Computed properties of Sc2Ag3Ga2 (Cmmm)

The starting structure is a calculated one from the Alexandria database (agm003307135).

We optimised the atoms and lattice with plane-wave r2SCAN in our DFT code, keeping the symmetry. We then ran the hybrid HSE06 (our DFT code) on the result. For comparison we relaxed it with PBEsol (our DFT code) and the machine-learned potential MACE-MPA-0.

Computing times, on virtual CPUs of a shared AMD EPYC server
Method | k-points | One run
r2SCAN (our DFT code) | 11×9×9 | 1.9 min on 1 CPU
r2SCAN (VASP) | 11×9×9 | not given
PBEsol (our DFT code) | 11×9×9 | 72 s on 1 CPU
HLE17 (VASP) | 11×9×9 | not given
r2SCAN+D3(BJ)-ATM (our DFT code) | 11×9×9 | 89 s on 1 CPU
HISS (our DFT code) | 10×9×9 | 45 s on 16 CPUs
HSE06 (our DFT code) | 10×9×9 | 38 s on 16 CPUs
MACE-MPA-0 | n/a | under 1 s on 1 CPU
One run is the wall time to compute the 7-atom cell from scratch, at fixed geometry with those k-points, plus any analysis of its bands, orbitals and charges, which differs between methods.

HSE06 tends to make a metal's bands too wide and its moments too large, so a GGA is often nearer to measurement. The density of states is a broadened average over interpolated bands, and can be 20% or more from the value at the Fermi level itself.

The crystal is orthorhombic (Cmmm). Its primitive cell in fractional coordinates:
a, b, c = 3.263, 4.108, 9.709 Å; α, β, γ = 102.21°, 90°, 90°
Sc 0 0.1584 0.3169
Sc 0 0.8416 0.6831
Ga 0.5 0.2875 0.5751
Ga 0.5 0.7125 0.4249
Ag 0 0 0
Ag 0.5 0.4284 0.8567
Ag 0.5 0.5716 0.1433

Property | r2SCAN | HSE06 | PBEsol | MACE-MPA-0
Formation energy (eV/atom) | −0.360 | n/a | −0.370 | −0.335
Volume per atom (Å³) | 18.17 | n/a | 17.58 | 18.58
Bulk modulus (GPa) | n/a | n/a | 94 | 74
Density of states at E_F (states/eV per atom) | 0.52 | 0.45 | 0.56 | n/a
Shear modulus (GPa) | n/a | n/a | 40 | 32
Debye temperature from elasticity (K) | n/a | n/a | 297 | 266
Highest phonon at Γ (cm⁻¹) | n/a | n/a | 279 | 254

It has no band gap in r2SCAN. It has none in HISS or HSE06 either.

At 0 K, PBEsol finds no imaginary vibration at the zone centre, though MACE-MPA-0 finds a vibration that is very soft or unstable.